Crystal record: K3MnAs2 (Ibam)

The starting structure is that of K2NaAlAs2 (Ibam), with Al replaced by Mn, and Na replaced by K.

Method
VASP relaxed the atoms and the lattice in PBE, with PBE PAW potentials (K_sv, Mn_pv, As), a 520 eV cutoff, Gaussian smearing of 0.1 eV and 4×4×4 k-points along the computed cell's own vectors. The spins are collinear and spin–orbit coupling is left out, so no moment has an orbital part. An atom's moment is the part within a sphere round it, so the atoms' moments needn't add up to the cell's. In a test, such moments on V to Ni lay typically 0.2 to 0.4 μB from measured ordered moments. In a test, a search of spin orders like the one below ended with antiparallel spins for three in four known antiferromagnets, and with parallel ones for seven in eight ferromagnets.

Computing times, on virtual CPUs of a shared server
Method | k-points | Work | Runs | Total CPU time
PBE (VASP) | 4×4×4 | 1 cell of 12 atoms, relaxed | 6 | 2.9 h
A total includes any relaxation, mostly from another method's geometry, and further runs for band edges, spin states, other properties or references, whose cells and meshes can differ.

The atoms moved far, or the cell changed much in shape, as it relaxed. So its bonds may not be those of the starting structure. The PBE formation energy is against the pure elements, each relaxed by the same method, and has no fitted corrections. In a test on known compounds, such values lay typically 0.05 eV per atom from measured enthalpies, and over 0.18 in one case of ten. It doesn't show whether the crystal is stable against other compounds.

Structure
The crystal is orthorhombic (Ibam). Its 12-atom cell in fractional coordinates:
a, b, c = 6.733, 8.208, 8.832 Å; α, β, γ = 117.69°, 67.59°, 90°
K 0.25 0.5 0
K 0.75 0.5 0
K 0.3151 0.3727 0.3697
K 0.1849 0.003 0.6303
K 0.6849 0.6273 0.6303
K 0.8151 0.997 0.3697
Mn 0.25 0 0
Mn 0.75 0 0
As 0.9161 0.2614 0.1678
As 0.0839 0.7386 0.8322
As 0.5839 0.0936 0.8322
As 0.4161 0.9064 0.1678

Spin moments in μB, in the same order of atoms:
PBE: 0.01 0.01 0.01 0.01 0.01 0.01 3.64 3.64 −0.07 −0.07 −0.07 −0.07

Results
Net spin moment of the 12-atom cell: PBE gives 8.00 μB
Formation energy: PBE gives −0.334 eV/atom
Volume: PBE gives 32.51 Å³ per atom

In PBE the state given has parallel spins, and no gap or one of under 0.1 eV. Its spins started with sizes of 4 μB on Mn. The crystal was first relaxed from a start with parallel spins, and two other patterns of signs were then tried at that geometry. The first state is the one given. The nearest other had antiparallel spins that cancel, and lay 21 meV per atom of Mn above it. An order that wasn't tried may lie lower. The relaxation kept the symmetry of the atoms and their starting spins. Any distortions of under 0.02 Å were then averaged out.